YTeF (P63mc)

This crystal was modelled from BiSeF (P63mc) by replacing Bi by Y, then replacing Se by Te.

How was it computed?
r2SCAN: meta-GGA DFT (our DFT code), gave the structure
HSE06: hybrid DFT (VASP), at the r2SCAN geometry
PBEsol: plane-wave DFT (VASP), relaxed for itself

Computing times, on virtual CPUs of a shared AMD EPYC server
Method | k-points | One run
r2SCAN (our DFT code) | 7×7×3 | 28 s on 1 CPU
PBEsol (VASP) | 7×7×3 | not given
GLLB-SC (GPAW) | 7×7×3 | not given
SCAN+rVV10 (VASP) | 7×7×3 | not given
DSH (VASP) | 4×4×2 | not given
HSE06 (VASP) | 4×4×2 | not given
One run is the wall time to compute the 6-atom cell from scratch, at fixed geometry with those k-points, plus any analysis of its bands, orbitals and charges, which differs between methods. One run of DSH (VASP) leaves out the run for its permittivity.

Spin-orbit coupling is left out of the properties listed below, though the crystal holds Te.

Where are the atoms?
data_YTeF
_symmetry_space_group_name_H-M 'P63mc'
_symmetry_Int_Tables_number 186
_cell_length_a 4.102
_cell_length_b 4.102
_cell_length_c 9.965
_cell_angle_alpha 90
_cell_angle_beta 90
_cell_angle_gamma 120
loop_
_atom_site_label
_atom_site_fract_x
_atom_site_fract_y
_atom_site_fract_z
F1 0 0 0.0699
Te1 0.3333 0.6667 0.3317
Y1 0.3333 0.6667 0.0217

Y has 3 F at 2.42 and 4 Te at 3.03 to 3.09 Å.

What is known of its stability?
At 0 K, r2SCAN finds no imaginary vibration at the zone centre.

What does the calculation predict?
Property | Method and value
Band gap (eV) | r2SCAN gives 1.69, HSE06 gives 2.17, PBEsol gives 1.20
Formation energy (eV/atom) | r2SCAN gives −2.736, PBEsol gives −2.452
Volume per atom (Å³) | r2SCAN gives 24.21, PBEsol gives 23.37
Mean static permittivity | r2SCAN gives 14.4, PBEsol gives 15.4
Bulk modulus (GPa) | PBEsol gives 62
Harmonic-mean electron mass (m_e) | r2SCAN gives 1.166, PBEsol gives 1.025

In r2SCAN the gap is indirect; the valence edge is mainly Te p; the conduction edge is mainly Y d.